Relaxed structures: ZrTiN2

In ZrTiN2, every Zr atom was replaced by Mo or Hf. Each began in the structure of ZrTiN2, and the atoms and the lattice relaxed within its symmetry.

MoTiN2 (P4/mmm), held on the lattice of ZrTiN2, relaxed in PBEsol (VASP):
{"group": "P4/mmm", "cell": {"a": 3.12, "c": 4.4}, "sites": [["Mo", "1b", 0, 0, 0.5], ["N", "1a", 0, 0, 0], ["N", "1d", 0.5, 0.5, 0.5], ["Ti", "1c", 0.5, 0.5, 0]]}
